Relaxed structures: ZrTi2N3

The Ti and Zr atoms of ZrTi2N3 were arranged in different patterns on the sites that they share. All patterns used one cell of 12 atoms with 6 of these sites, and the atoms and the lattice relaxed.

ZrTi2N3 (Fmmm), relaxed in PBEsol (VASP):
{"group": "Fmmm", "cell": {"a": 4.354, "b": 4.357, "c": 13.012}, "sites": [["N", "4b", 0, 0, 0.5], ["N", "8i", 0, 0, 0.1701], ["Ti", "8i", 0, 0, 0.3269], ["Zr", "4a", 0, 0, 0]]}
